Tetragonal HfZr2GeS8 from first principles

This crystal was built from HfZr2TiO8 (P-4m2; itself made from HfO2 by substitution) by replacing O by S, then replacing Ti by Ge.

How was it computed?
The geometry is from PBE (GPAW, 550 eV cutoff) under symmetry constraints. Values from the machine-learned potential MACE-MPA-0 follow a separate relaxation.

Computing times, on virtual CPUs of a shared server
Method | k-points | One run
PBE (GPAW) | 7×7×2 | 2.6 min on 2 CPUs
r2SCAN (VASP) | 7×7×2 | not given
HSE06 (VASP) | 4×4×1 | not given
MACE-MPA-0 | n/a | under 1 s on 1 CPU
One run is the wall time to compute the 12-atom cell from scratch, at fixed geometry with those k-points, plus any analysis of its bands, orbitals and charges, which differs between methods.

A machine-learned potential finds that this structure, once disturbed, distorts and gains at least 114 meV per atom. The formation energy's elemental references include the S8 molecule.

Where are the atoms?
The crystal is tetragonal (P-4m2). Its primitive cell in POSCAR format:
HfZr2GeS8
1.0
4.3486 0 0
0 4.3486 0
0 0 13.1359
S Ge Zr Hf
8 1 2 1
Direct
0 0.5 0.0957
0.5 0 0.1509
0.5 0 0.9043
0 0.5 0.8491
0 0.5 0.5917
0.5 0 0.6594
0.5 0 0.4083
0 0.5 0.3406
0.5 0.5 0.5
0 0 0.7514
0 0 0.2486
0.5 0.5 0

Hf has 8 S at 2.51 to 2.94 Å; Zr has 8 S at 2.49 to 3.02 Å; Ge has 8 S at 2.49 to 3.02 Å.

What does the calculation predict?
Property | Method and value
Formation energy (eV/atom) | PBE gives −0.981, MACE-MPA-0 gives −0.980
Volume per atom (Å³) | PBE gives 20.70, MACE-MPA-0 gives 20.61

It has no band gap in PBE.

What is known of its stability?
At 0 K, MACE-MPA-0 finds it unstable, with imaginary vibration at the zone centre (down to 40i cm⁻¹).